Relaxed structures: Cd4SSe3

One point defect at a time was put into Cd4SSe3: S vacancy (site 1 of 2); S vacancy (site 2 of 2). The perfect cell has 48 atoms. Its lattice was held, and the atoms relaxed.

Cd4SSe3 (P3m1), relaxed in HSE06:
{"group": "P3m1", "cell": {"a": 4.302, "c": 28.053}, "sites": [["Cd", "1b", "1/3", "2/3", 0.125], ["Cd", "1b", "1/3", "2/3", 0.37], ["Cd", "1b", "1/3", "2/3", 0.625], ["Cd", "1b", "1/3", "2/3", 0.88], ["Cd", "1c", "2/3", "1/3", 0.2525], ["Cd", "1c", "2/3", "1/3", 0.4975], ["Cd", "1c", "2/3", "1/3", 0.7524], ["Cd", "1c", "2/3", "1/3", 0.9975], ["S", "1b", "1/3", "2/3", 0.2791], ["S", "1c", "2/3", "1/3", 0.9065], ["Se", "1b", "1/3", "2/3", 0.0301], ["Se", "1b", "1/3", "2/3", 0.5301], ["Se", "1b", "1/3", "2/3", 0.7849], ["Se", "1c", "2/3", "1/3", 0.1575], ["Se", "1c", "2/3", "1/3", 0.4026], ["Se", "1c", "2/3", "1/3", 0.6575]]}

A neutral S vacancy (site 1 of 2) in Cd4SSe3 (P3m1), 48-atom cell, relaxed in HSE06:
{"group": "P31m", "cell": {"a": 7.451, "c": 28.053}, "sites": [["Cd", "1a", 0, 0, 0.0306], ["Cd", "1a", 0, 0, 0.2463], ["Cd", "1a", 0, 0, 0.5015], ["Cd", "1a", 0, 0, 0.7489], ["Cd", "2b", "1/3", "2/3", 0.241], ["Cd", "2b", "1/3", "2/3", 0.5018], ["Cd", "2b", "1/3", "2/3", 0.7518], ["Cd", "2b", "1/3", "2/3", 0.9995], ["Cd", "3c", 0, 0.3213, 0.1132], ["Cd", "3c", 0, 0.3272, 0.8804], ["Cd", "3c", 0, 0.3339, 0.6312], ["Cd", "3c", 0, 0.3367, 0.3723], ["S", "2b", "1/3", "2/3", 0.0917], ["S", "3c", 0, 0.335, 0.7227], ["Se", "1a", 0, 0, 0.3406], ["Se", "1a", 0, 0, 0.5972], ["Se", "1a", 0, 0, 0.8439], ["Se", "2b", "1/3", "2/3", 0.3371], ["Se", "2b", "1/3", "2/3", 0.5971], ["Se", "2b", "1/3", "2/3", 0.8477], ["Se", "3c", 0, 0.3131, 0.976], ["Se", "3c", 0, 0.3269, 0.2089], ["Se", "3c", 0, 0.3339, 0.4677]]}

A neutral S vacancy (site 1 of 2) in Cd4SSe3 (P3m1), 48-atom cell, relaxed in PBEsol:
{"group": "P31m", "cell": {"a": 7.372, "c": 27.787}, "sites": [["Cd", "1a", 0, 0, 0.0338], ["Cd", "1a", 0, 0, 0.2465], ["Cd", "1a", 0, 0, 0.5014], ["Cd", "1a", 0, 0, 0.7487], ["Cd", "2b", "1/3", "2/3", 0.2393], ["Cd", "2b", "1/3", "2/3", 0.5018], ["Cd", "2b", "1/3", "2/3", 0.7526], ["Cd", "2b", "1/3", "2/3", 0], ["Cd", "3c", 0, 0.3143, 0.1115], ["Cd", "3c", 0, 0.3259, 0.8815], ["Cd", "3c", 0, 0.3339, 0.6317], ["Cd", "3c", 0, 0.3382, 0.3717], ["S", "2b", "1/3", "2/3", 0.0919], ["S", "3c", 0, 0.3355, 0.7233], ["Se", "1a", 0, 0, 0.3407], ["Se", "1a", 0, 0, 0.5972], ["Se", "1a", 0, 0, 0.844], ["Se", "2b", "1/3", "2/3", 0.3356], ["Se", "2b", "1/3", "2/3", 0.5972], ["Se", "2b", "1/3", "2/3", 0.8488], ["Se", "3c", 0, 0.3091, 0.9772], ["Se", "3c", 0, 0.3251, 0.2075], ["Se", "3c", 0, 0.3342, 0.4673]]}

A neutral S vacancy (site 1 of 2) in Cd4SSe3 (P3m1), 48-atom cell, relaxed in r2SCAN:
{"group": "P31m", "cell": {"a": 7.439, "c": 28.014}, "sites": [["Cd", "1a", 0, 0, 0.2512], ["Cd", "1a", 0, 0, 0.4986], ["Cd", "1a", 0, 0, 0.7534], ["Cd", "1a", 0, 0, 0.9668], ["Cd", "2b", "1/3", "2/3", 0.0004], ["Cd", "2b", "1/3", "2/3", 0.2476], ["Cd", "2b", "1/3", "2/3", 0.4982], ["Cd", "2b", "1/3", "2/3", 0.7603], ["Cd", "3c", 0, 0.6621, 0.6282], ["Cd", "3c", 0, 0.6661, 0.3685], ["Cd", "3c", 0, 0.6737, 0.1188], ["Cd", "3c", 0, 0.6839, 0.888], ["S", "2b", "1/3", "2/3", 0.9081], ["S", "3c", 0, 0.6646, 0.2769], ["Se", "1a", 0, 0, 0.1561], ["Se", "1a", 0, 0, 0.4028], ["Se", "1a", 0, 0, 0.6593], ["Se", "2b", "1/3", "2/3", 0.1515], ["Se", "2b", "1/3", "2/3", 0.4028], ["Se", "2b", "1/3", "2/3", 0.6639], ["Se", "3c", 0, 0.6659, 0.5326], ["Se", "3c", 0, 0.6744, 0.792], ["Se", "3c", 0, 0.6896, 0.0232]]}

A neutral S vacancy (site 2 of 2) in Cd4SSe3 (P3m1), 48-atom cell, relaxed in HSE06:
{"group": "P31m", "cell": {"a": 7.451, "c": 28.053}, "sites": [["Cd", "1a", 0, 0, 0.1191], ["Cd", "1a", 0, 0, 0.3759], ["Cd", "1a", 0, 0, 0.6581], ["Cd", "1a", 0, 0, 0.8737], ["Cd", "2b", "1/3", "2/3", 0.1194], ["Cd", "2b", "1/3", "2/3", 0.3795], ["Cd", "2b", "1/3", "2/3", 0.6269], ["Cd", "2b", "1/3", "2/3", 0.8684], ["Cd", "3c", 0, 0.6633, 0.9997], ["Cd", "3c", 0, 0.6662, 0.2489], ["Cd", "3c", 0, 0.6733, 0.5079], ["Cd", "3c", 0, 0.6787, 0.7406], ["S", "2b", "1/3", "2/3", 0.7191], ["S", "3c", 0, 0.6661, 0.0912], ["Se", "1a", 0, 0, 0.215], ["Se", "1a", 0, 0, 0.471], ["Se", "1a", 0, 0, 0.968], ["Se", "2b", "1/3", "2/3", 0.2149], ["Se", "2b", "1/3", "2/3", 0.4752], ["Se", "2b", "1/3", "2/3", 0.9645], ["Se", "3c", 0, 0.6642, 0.3444], ["Se", "3c", 0, 0.6731, 0.8364], ["Se", "3c", 0, 0.687, 0.6034]]}

A neutral S vacancy (site 2 of 2) in Cd4SSe3 (P3m1), 48-atom cell, relaxed in PBEsol:
{"group": "P31m", "cell": {"a": 7.372, "c": 27.787}, "sites": [["Cd", "1a", 0, 0, 0.1187], ["Cd", "1a", 0, 0, 0.3757], ["Cd", "1a", 0, 0, 0.6614], ["Cd", "1a", 0, 0, 0.8739], ["Cd", "2b", "1/3", "2/3", 0.1191], ["Cd", "2b", "1/3", "2/3", 0.3807], ["Cd", "2b", "1/3", "2/3", 0.6274], ["Cd", "2b", "1/3", "2/3", 0.8668], ["Cd", "3c", 0, 0.6619, 0.9992], ["Cd", "3c", 0, 0.666, 0.2491], ["Cd", "3c", 0, 0.6749, 0.509], ["Cd", "3c", 0, 0.6856, 0.739], ["S", "2b", "1/3", "2/3", 0.7194], ["S", "3c", 0, 0.6658, 0.0908], ["Se", "1a", 0, 0, 0.2148], ["Se", "1a", 0, 0, 0.471], ["Se", "1a", 0, 0, 0.9681], ["Se", "2b", "1/3", "2/3", 0.2147], ["Se", "2b", "1/3", "2/3", 0.4765], ["Se", "2b", "1/3", "2/3", 0.9632], ["Se", "3c", 0, 0.6632, 0.3447], ["Se", "3c", 0, 0.6748, 0.835], ["Se", "3c", 0, 0.6911, 0.6047]]}

A neutral S vacancy (site 2 of 2) in Cd4SSe3 (P3m1), 48-atom cell, relaxed in r2SCAN:
{"group": "P31m", "cell": {"a": 7.439, "c": 28.014}, "sites": [["Cd", "1a", 0, 0, 0.126], ["Cd", "1a", 0, 0, 0.3393], ["Cd", "1a", 0, 0, 0.6242], ["Cd", "1a", 0, 0, 0.8812], ["Cd", "2b", "1/3", "2/3", 0.1328], ["Cd", "2b", "1/3", "2/3", 0.3729], ["Cd", "2b", "1/3", "2/3", 0.6197], ["Cd", "2b", "1/3", "2/3", 0.8807], ["Cd", "3c", 0, 0.3162, 0.2605], ["Cd", "3c", 0, 0.3256, 0.4913], ["Cd", "3c", 0, 0.3339, 0.751], ["Cd", "3c", 0, 0.3378, 0.0007], ["S", "2b", "1/3", "2/3", 0.2807], ["S", "3c", 0, 0.3341, 0.9091], ["Se", "1a", 0, 0, 0.0319], ["Se", "1a", 0, 0, 0.529], ["Se", "1a", 0, 0, 0.7851], ["Se", "2b", "1/3", "2/3", 0.0364], ["Se", "2b", "1/3", "2/3", 0.5239], ["Se", "2b", "1/3", "2/3", 0.7852], ["Se", "3c", 0, 0.3103, 0.3957], ["Se", "3c", 0, 0.3256, 0.1645], ["Se", "3c", 0, 0.3365, 0.6554]]}
